Relaxed structures: Mn3AlC

Hydrostatic pressure was applied to Mn3AlC. The atoms and the lattice relaxed at each pressure.

Mn3AlC (Pm-3m), spin-polarized, relaxed in RPBE (VASP):
{"group": "Pm-3m", "cell": {"a": 3.831}, "sites": [["Al", "1a", 0, 0, 0], ["C", "1b", 0.5, 0.5, 0.5], ["Mn", "3c", 0, 0.5, 0.5]]}

Mn3AlC (Pm-3m), at 2.5 GPa, spin-polarized, relaxed in PBE (Quantum ESPRESSO):
{"group": "Pm-3m", "cell": {"a": 3.788}, "sites": [["Al", "1a", 0, 0, 0], ["C", "1b", 0.5, 0.5, 0.5], ["Mn", "3c", 0, 0.5, 0.5]]}

Mn3AlC (Pm-3m), at 2.5 GPa, spin-polarized, relaxed in RPBE (VASP):
{"group": "Pm-3m", "cell": {"a": 3.815}, "sites": [["Al", "1a", 0, 0, 0], ["C", "1b", 0.5, 0.5, 0.5], ["Mn", "3c", 0, 0.5, 0.5]]}

Mn3AlC (Pm-3m), at 2.5 GPa, spin-polarized, relaxed in r2SCAN (VASP) (doubtful):
{"group": "Pm-3m", "cell": {"a": 3.931}, "sites": [["Al", "1a", 0, 0, 0], ["C", "1b", 0.5, 0.5, 0.5], ["Mn", "3c", 0, 0.5, 0.5]]}

Mn3AlC (Pm-3m), at 5 GPa, spin-polarized, relaxed in PBE (Quantum ESPRESSO):
{"group": "Pm-3m", "cell": {"a": 3.774}, "sites": [["Al", "1a", 0, 0, 0], ["C", "1b", 0.5, 0.5, 0.5], ["Mn", "3c", 0, 0.5, 0.5]]}

Mn3AlC (Pm-3m), at 5 GPa, spin-polarized, relaxed in RPBE (VASP):
{"group": "Pm-3m", "cell": {"a": 3.8}, "sites": [["Al", "1a", 0, 0, 0], ["C", "1b", 0.5, 0.5, 0.5], ["Mn", "3c", 0, 0.5, 0.5]]}

Mn3AlC (Pm-3m), at 5 GPa, spin-polarized, relaxed in r2SCAN (VASP) (doubtful):
{"group": "Pm-3m", "cell": {"a": 3.908}, "sites": [["Al", "1a", 0, 0, 0], ["C", "1b", 0.5, 0.5, 0.5], ["Mn", "3c", 0, 0.5, 0.5]]}

Mn3AlC (Pm-3m), at 10 GPa, spin-polarized, relaxed in PBE (Quantum ESPRESSO):
{"group": "Pm-3m", "cell": {"a": 3.749}, "sites": [["Al", "1a", 0, 0, 0], ["C", "1b", 0.5, 0.5, 0.5], ["Mn", "3c", 0, 0.5, 0.5]]}

Mn3AlC (Pm-3m), at 10 GPa, spin-polarized, relaxed in RPBE (VASP):
{"group": "Pm-3m", "cell": {"a": 3.773}, "sites": [["Al", "1a", 0, 0, 0], ["C", "1b", 0.5, 0.5, 0.5], ["Mn", "3c", 0, 0.5, 0.5]]}

Mn3AlC (Pm-3m), at 10 GPa, spin-polarized, relaxed in r2SCAN (VASP) (doubtful):
{"group": "Pm-3m", "cell": {"a": 3.865}, "sites": [["Al", "1a", 0, 0, 0], ["C", "1b", 0.5, 0.5, 0.5], ["Mn", "3c", 0, 0.5, 0.5]]}
